Relaxed structures: MoSi2

In MoSi2, one Mo atom in 9 was replaced by Gd or Er. All runs used one cell of 27 atoms, in which the atoms and the lattice relaxed.

MoSi2 (P6222), relaxed in PBEsol (VASP):
{"group": "P6_222", "cell": {"a": 4.577, "c": 6.57}, "sites": [["Mo", "3d", 0, 0.5, "1/6"], ["Si", "6j", 0.1642, 0.3283, 0.5]]}

MoSi2 (P6222), relaxed in optPBE-vdW (VASP):
{"group": "P6_222", "cell": {"a": 4.643, "c": 6.632}, "sites": [["Mo", "3c", 0, 0.5, "2/3"], ["Si", "6i", 0.164, 0.3279, 0]]}

Gd substituting for Mo in MoSi2 (P6222), 1 in 9, spin-polarized, relaxed in PBEsol (VASP):
27
Lattice="0 8.056 0 7.0285 4.028 0.0027 2.3403 4.028 -6.5594" pbc="T T T"
Mo 7.018 8.058 -6.553
Si 7.094 13.411 -6.533
Si 9.312 14.786 -6.537
Mo 3.511 6.048 -4.392
Si 5.829 7.405 -4.372
Si 3.527 8.727 -4.368
Si 8.213 8.708 -4.365
Mo 5.847 10.06 -4.374
Si 8.191 11.415 -4.375
Si 3.444 11.4 -4.315
Si 5.941 12.758 -4.33
Mo 8.21 14.1 -4.321
Si 1.197 3.377 -2.186
Si 3.499 4.699 -2.19
Mo 1.179 6.032 -2.183
Mo 5.844 6.044 -2.234
Si 3.582 7.372 -2.242
Si 1.085 8.73 -2.228
Si 5.841 8.708 -2.19
Mo 3.515 10.076 -2.165
Si 5.863 11.415 -2.18
Si 2.343 2.788 0.001
Mo 0.008 4.03 -0.005
Si 2.343 5.276 0.001
Si 6.961 5.355 -0.022
Si 4.743 6.73 -0.018
Gd 2.343 8.06 0.001

Gd substituting for Mo in MoSi2 (P6222), 1 in 9, spin-polarized, relaxed in optPBE-vdW (VASP):
27
Lattice="0 8.1785 0 7.1444 4.0893 0.0035 2.3782 4.0893 -6.6304" pbc="T T T"
Mo 7.133 8.18 -6.622
Si 7.218 13.617 -6.601
Si 9.456 15.008 -6.608
Mo 3.567 6.14 -4.445
Si 5.923 7.521 -4.419
Si 8.349 8.839 -4.409
Si 3.582 8.862 -4.412
Mo 5.941 10.213 -4.424
Si 3.493 11.57 -4.354
Si 8.328 11.588 -4.418
Si 6.049 12.955 -4.373
Mo 8.348 14.316 -4.361
Mo 5.937 6.137 -2.264
Si 3.648 7.481 -2.275
Si 1.092 8.865 -2.255
Si 1.218 3.431 -2.209
Si 3.559 4.773 -2.216
Mo 1.201 6.123 -2.204
Si 5.936 8.839 -2.215
Mo 3.574 10.229 -2.183
Si 5.957 11.588 -2.206
Si 2.381 2.84 0.001
Mo 0.008 4.091 -0.006
Si 2.381 5.344 0.001
Si 7.068 5.439 -0.024
Si 4.829 6.829 -0.017
Gd 2.381 8.181 0.001

Gd substituting for Mo in MoSi2 (P6222), 1 in 9, spin-polarized, relaxed in r2SCAN (VASP):
27
Lattice="0 8.0826 0 7.0565 4.0413 0.0024 2.3499 4.0413 -6.5757" pbc="T T T"
Mo 7.046 8.084 -6.569
Si 7.133 13.455 -6.55
Si 9.339 14.835 -6.554
Mo 3.524 6.069 -4.405
Si 5.846 7.433 -4.383
Si 8.247 8.734 -4.373
Si 3.542 8.755 -4.378
Mo 5.868 10.093 -4.386
Si 8.225 11.453 -4.384
Si 3.445 11.437 -4.322
Si 5.981 12.8 -4.338
Mo 8.245 14.147 -4.327
Si 3.61 7.395 -2.252
Si 1.208 3.392 -2.191
Si 3.512 4.714 -2.196
Mo 1.186 6.051 -2.188
Mo 5.866 6.065 -2.245
Si 5.864 8.734 -2.198
Si 1.073 8.758 -2.236
Mo 3.53 10.111 -2.169
Si 5.886 11.453 -2.188
Si 2.352 2.808 0.001
Mo 0.008 4.043 -0.005
Si 2.352 5.279 0.001
Si 6.978 5.372 -0.022
Si 4.772 6.753 -0.017
Gd 2.352 8.086 0.001
